Relaxed structures: GeBi4Te7

In GeBi4Te7, one Te atom in 21 (site 3 of 4) was replaced by P, Se or Br. All runs used one cell of 36 atoms, in which the atoms and the lattice relaxed.

GeBi4Te7 (P-3m1), relaxed in r2SCAN+rVV10:
{"group": "P-3m1", "cell": {"a": 4.362, "c": 24.249}, "sites": [["Bi", "2d", "1/3", "2/3", 0.1534], ["Bi", "2d", "1/3", "2/3", 0.4153], ["Ge", "1a", 0, 0, 0], ["Te", "1b", 0, 0, 0.5], ["Te", "2c", 0, 0, 0.2248], ["Te", "2d", "1/3", "2/3", 0.6562], ["Te", "2d", "1/3", "2/3", 0.9324]]}

P substituting for Te (site 3 of 4) in GeBi4Te7 (P-3m1), 1 in 21, relaxed in r2SCAN+rVV10:
{"group": "P31m", "cell": {"a": 7.503, "c": 24.035}, "sites": [["Bi", "1a", 0, 0, 0.1549], ["Bi", "1a", 0, 0, 0.4206], ["Bi", "2b", "1/3", "2/3", 0.1546], ["Bi", "2b", "1/3", "2/3", 0.4162], ["Bi", "3c", 0, 0.3067, 0.5916], ["Bi", "3c", 0, 0.3346, 0.8418], ["Ge", "3c", 0, 0.6664, 0.9983], ["P", "1a", 0, 0, 0.6521], ["Te", "1a", 0, 0, 0.9294], ["Te", "2b", "1/3", "2/3", 0.6598], ["Te", "2b", "1/3", "2/3", 0.9303], ["Te", "3c", 0, 0.3317, 0.3439], ["Te", "3c", 0, 0.3337, 0.0668], ["Te", "3c", 0, 0.6644, 0.5015], ["Te", "3c", 0, 0.6666, 0.2274], ["Te", "3c", 0, 0.6702, 0.7691]]}

P substituting for Te (site 3 of 4) in GeBi4Te7 (P-3m1), 1 in 21, relaxed in rVV10:
{"group": "P31m", "cell": {"a": 7.671, "c": 24.084}, "sites": [["Bi", "1a", 0, 0, 0.1577], ["Bi", "1a", 0, 0, 0.4195], ["Bi", "2b", "1/3", "2/3", 0.1575], ["Bi", "2b", "1/3", "2/3", 0.415], ["Bi", "3c", 0, 0.306, 0.5926], ["Bi", "3c", 0, 0.3351, 0.8393], ["Ge", "3c", 0, 0.6666, 0.9985], ["P", "1a", 0, 0, 0.6543], ["Te", "1a", 0, 0, 0.9276], ["Te", "2b", "1/3", "2/3", 0.6611], ["Te", "2b", "1/3", "2/3", 0.9287], ["Te", "3c", 0, 0.3318, 0.3418], ["Te", "3c", 0, 0.3337, 0.0686], ["Te", "3c", 0, 0.6641, 0.5013], ["Te", "3c", 0, 0.6666, 0.2311], ["Te", "3c", 0, 0.6711, 0.7658]]}

Se substituting for Te (site 3 of 4) in GeBi4Te7 (P-3m1), 1 in 21, relaxed in r2SCAN+rVV10:
{"group": "P31m", "cell": {"a": 7.535, "c": 24.211}, "sites": [["Bi", "1a", 0, 0, 0.1533], ["Bi", "1a", 0, 0, 0.4172], ["Bi", "2b", "1/3", "2/3", 0.153], ["Bi", "2b", "1/3", "2/3", 0.4167], ["Bi", "3c", 0, 0.3263, 0.587], ["Bi", "3c", 0, 0.3339, 0.845], ["Ge", "3c", 0, 0.6661, 0.9991], ["Se", "1a", 0, 0, 0.6488], ["Te", "1a", 0, 0, 0.9311], ["Te", "2b", "1/3", "2/3", 0.658], ["Te", "2b", "1/3", "2/3", 0.9317], ["Te", "3c", 0, 0.3319, 0.345], ["Te", "3c", 0, 0.3335, 0.0671], ["Te", "3c", 0, 0.6627, 0.5021], ["Te", "3c", 0, 0.6665, 0.225], ["Te", "3c", 0, 0.6694, 0.7733]]}

Se substituting for Te (site 3 of 4) in GeBi4Te7 (P-3m1), 1 in 21, relaxed in rVV10:
{"group": "P31m", "cell": {"a": 7.707, "c": 24.061}, "sites": [["Bi", "1a", 0, 0, 0.157], ["Bi", "1a", 0, 0, 0.4156], ["Bi", "2b", "1/3", "2/3", 0.1567], ["Bi", "2b", "1/3", "2/3", 0.4152], ["Bi", "3c", 0, 0.3254, 0.5886], ["Bi", "3c", 0, 0.3346, 0.8411], ["Ge", "3c", 0, 0.6666, 0.999], ["Se", "1a", 0, 0, 0.6528], ["Te", "1a", 0, 0, 0.9289], ["Te", "2b", "1/3", "2/3", 0.6607], ["Te", "2b", "1/3", "2/3", 0.9295], ["Te", "3c", 0, 0.332, 0.342], ["Te", "3c", 0, 0.3335, 0.0693], ["Te", "3c", 0, 0.6623, 0.5023], ["Te", "3c", 0, 0.6665, 0.2301], ["Te", "3c", 0, 0.6699, 0.7681]]}

Br substituting for Te (site 3 of 4) in GeBi4Te7 (P-3m1), 1 in 21, relaxed in r2SCAN+rVV10:
{"group": "P31m", "cell": {"a": 7.599, "c": 24.085}, "sites": [["Bi", "1a", 0, 0, 0.1523], ["Bi", "1a", 0, 0, 0.4089], ["Bi", "2b", "1/3", "2/3", 0.1528], ["Bi", "2b", "1/3", "2/3", 0.4164], ["Bi", "3c", 0, 0.334, 0.8472], ["Bi", "3c", 0, 0.3507, 0.5837], ["Br", "1a", 0, 0, 0.6502], ["Ge", "3c", 0, 0.6667, 0], ["Te", "1a", 0, 0, 0.9326], ["Te", "2b", "1/3", "2/3", 0.6569], ["Te", "2b", "1/3", "2/3", 0.933], ["Te", "3c", 0, 0.3341, 0.0679], ["Te", "3c", 0, 0.3381, 0.3439], ["Te", "3c", 0, 0.6649, 0.5029], ["Te", "3c", 0, 0.6678, 0.2242], ["Te", "3c", 0, 0.6683, 0.7761]]}

Br substituting for Te (site 3 of 4) in GeBi4Te7 (P-3m1), 1 in 21, relaxed in rVV10:
{"group": "P31m", "cell": {"a": 7.765, "c": 24.0}, "sites": [["Bi", "1a", 0, 0, 0.1558], ["Bi", "1a", 0, 0, 0.4082], ["Bi", "2b", "1/3", "2/3", 0.1564], ["Bi", "2b", "1/3", "2/3", 0.4147], ["Bi", "3c", 0, 0.3345, 0.8434], ["Bi", "3c", 0, 0.349, 0.5851], ["Br", "1a", 0, 0, 0.6529], ["Ge", "3c", 0, 0.6672, 0.9998], ["Te", "1a", 0, 0, 0.9306], ["Te", "2b", "1/3", "2/3", 0.6596], ["Te", "2b", "1/3", "2/3", 0.931], ["Te", "3c", 0, 0.3342, 0.0703], ["Te", "3c", 0, 0.3363, 0.341], ["Te", "3c", 0, 0.6635, 0.503], ["Te", "3c", 0, 0.6678, 0.2292], ["Te", "3c", 0, 0.6685, 0.7712]]}
